Relaxed structures: Lu4Sb3P

In Lu4Sb3P, one Lu atom in 16 (next to 6 Sb) was replaced by Ca, Zr or Hf. All runs used one cell of 32 atoms, in which the atoms and the lattice relaxed.

Lu4Sb3P (Pm-3m), relaxed in PBEsol:
{"group": "Pm-3m", "cell": {"a": 5.877}, "sites": [["Lu", "1a", 0, 0, 0], ["Lu", "3c", 0, 0.5, 0.5], ["P", "1b", 0.5, 0.5, 0.5], ["Sb", "3d", 0, 0, 0.5]]}

Ca substituting for Lu (next to 6 Sb) in Lu4Sb3P (Pm-3m), 1 in 16, relaxed in PBEsol:
{"group": "Im-3m", "cell": {"a": 11.792}, "sites": [["Ca", "2a", 0, 0, 0], ["Lu", "6b", 0, 0, 0.5], ["Lu", "24h", 0, 0.2497, 0.2497], ["P", "8c", 0.25, 0.25, 0.25], ["Sb", "12d", 0, 0.25, 0.5], ["Sb", "12e", 0, 0, 0.2531]]}

Zr substituting for Lu (next to 6 Sb) in Lu4Sb3P (Pm-3m), 1 in 16, relaxed in PBEsol:
{"group": "Im-3m", "cell": {"a": 11.719}, "sites": [["Lu", "6b", 0, 0, 0.5], ["Lu", "24h", 0, 0.2499, 0.2499], ["P", "8c", 0.25, 0.25, 0.25], ["Sb", "12d", 0, 0.25, 0.5], ["Sb", "12e", 0, 0, 0.2472], ["Zr", "2a", 0, 0, 0]]}

Hf substituting for Lu (next to 6 Sb) in Lu4Sb3P (Pm-3m), 1 in 16, relaxed in PBEsol:
{"group": "Im-3m", "cell": {"a": 11.715}, "sites": [["Hf", "2a", 0, 0, 0], ["Lu", "6b", 0, 0, 0.5], ["Lu", "24h", 0, 0.2501, 0.2501], ["P", "8c", 0.25, 0.25, 0.25], ["Sb", "12d", 0, 0.25, 0.5], ["Sb", "12e", 0, 0, 0.2461]]}
